Computed properties of BaCaCdO3 (Cmcm)

BaCaCdO3 was modelled from BaCaZnS3 (Cmcm) by replacing Zn by Cd, then replacing S by O.

r2SCAN: meta-GGA DFT (our DFT code), gave the structure
HSE06: hybrid DFT (VASP), at the r2SCAN geometry
PBEsol: plane-wave DFT (our DFT code), relaxed for itself

Computing times, on virtual CPUs of a shared AMD EPYC server
Method | k-points | One run
r2SCAN (our DFT code) | 7×7×3 | 99 s on 1 CPU
PBEsol (our DFT code) | 7×7×3 | 52 s on 1 CPU
r2SCAN+D3(BJ) (our DFT code) | 7×7×3 | 47 s on 1 CPU
TASK (VASP) | 7×7×3 | not given
r2SCAN0 (our DFT code) | 4×4×2 | 70 s on 2 CPUs
HSE06 (VASP) | 4×4×2 | not given
One run is the wall time to compute the 12-atom cell from scratch, at fixed geometry with those k-points, plus any analysis of its bands, orbitals and charges, which differs between methods.

An atom moved by 0.9 Å as the cell relaxed, so its bonds may not be those that it was built with. A machine-learned potential finds that this structure, once disturbed, distorts and gains at least 80 meV per atom. Relaxed with PBEsol (GPAW) in place of PBEsol (our DFT code), this cell has proportions that differ by 2%, so its geometry is uncertain.

Property | Method and value
Band gap (eV) | r2SCAN gives 2.52, HSE06 gives 3.44, PBEsol gives 2.09
Formation energy (eV/atom) | r2SCAN gives −2.237, PBEsol gives −2.090
Volume per atom (Å³) | r2SCAN gives 17.61, PBEsol gives 17.61
Harmonic-mean electron mass (m_e) | r2SCAN gives 0.452, PBEsol gives 0.456

In r2SCAN the gap is nearly direct; the valence edge is mainly O p. r2SCAN0 typically makes a semiconductor's gap 0.7 eV too wide. The hybrid r2SCAN0 in our DFT code disagrees on the band gap, giving 4.48 eV. The machine-learned potential SevenNet-l3i5 disagrees on the volume per atom, giving 18.86 Å³.

At 0 K, r2SCAN finds it unstable, with imaginary vibration at the zone centre (down to 63i cm⁻¹).

data_BaCaCdO3
_symmetry_space_group_name_H-M 'Cmcm'
_symmetry_Int_Tables_number 63
_cell_length_a 3.748
_cell_length_b 12.641
_cell_length_c 8.919
_cell_angle_alpha 90
_cell_angle_beta 90
_cell_angle_gamma 90
loop_
_atom_site_label
_atom_site_fract_x
_atom_site_fract_y
_atom_site_fract_z
O1 0 0.046 0.25
O2 0 0.3781 0.0295
Ca1 0 0 0
Cd1 0 0.428 0.25
Ba1 0 0.695 0.25